Trigonal Sc2GaAlO6 from first principles

Sc2GaAlO6 was derived from In2GaAlO6 (R3; itself made from Al2O3 by substitution) by replacing In by Sc.

How was it computed?
Our DFT code relaxed the cell in PBEsol, with our DFT code's soft PAW datasets, plane waves to 420 eV, Gaussian smearing of 0.02 eV. That geometry also served for the hybrid HSE03 (VASP). A copy was also relaxed with the machine-learned potential SevenNet-0+D3(BJ) and r2SCAN (our DFT code).

Computing times, on virtual CPUs of a shared Intel Xeon (Granite Rapids) server
Method | k-points | One run
PBEsol (our DFT code) | 6×6×6 | 72 s on 1 CPU
r2SCAN (our DFT code) | 6×6×6 | 36 s on 1 CPU
HSE03 (VASP) | 3×3×3 | not given
SevenNet-0+D3(BJ) | n/a | under 1 s on 1 CPU
One run is the wall time to compute the 10-atom cell from scratch, at fixed geometry with those k-points, plus any analysis of its bands, orbitals and charges, which differs between methods.

Where are the atoms?
data_Sc2GaAlO6
_symmetry_space_group_name_H-M 'R3'
_symmetry_Int_Tables_number 146
_cell_length_a 5.102
_cell_length_b 5.102
_cell_length_c 13.732
_cell_angle_alpha 90
_cell_angle_beta 90
_cell_angle_gamma 120
loop_
_atom_site_label
_atom_site_fract_x
_atom_site_fract_y
_atom_site_fract_z
O1 0.6604 0.0448 0.0866
O2 0.3274 0.0133 0.2497
Al1 0 0 0.8501
Ga1 0 0 0.6417
Sc1 0 0 0.1432
Sc2 0 0 0.3559

Sc has 6 O at 2.01 to 2.20 Å; Al has 6 O at 1.91 to 1.97 Å; Ga has 6 O at 1.96 to 2.11 Å.

What does the calculation predict?
Property | PBEsol | HSE03 | SevenNet-0+D3(BJ) | r2SCAN
Band gap (eV) | 4.25 | 5.89 | n/a | 4.93
Formation energy (eV/atom) | −3.005 | n/a | −3.050 | −3.203
Volume per atom (Å³) | 10.32 | n/a | 10.45 | 10.35
Bulk modulus (GPa) | 205 | n/a | 203 | n/a
Harmonic-mean electron mass (m_e) | 0.625 | n/a | n/a | n/a
Shear modulus (GPa) | 95 | n/a | 90 | n/a

In PBEsol the gap is nearly direct; the valence edge is mainly O p.

What is known of its stability?
At 0 K, PBEsol finds no imaginary vibration at the zone centre.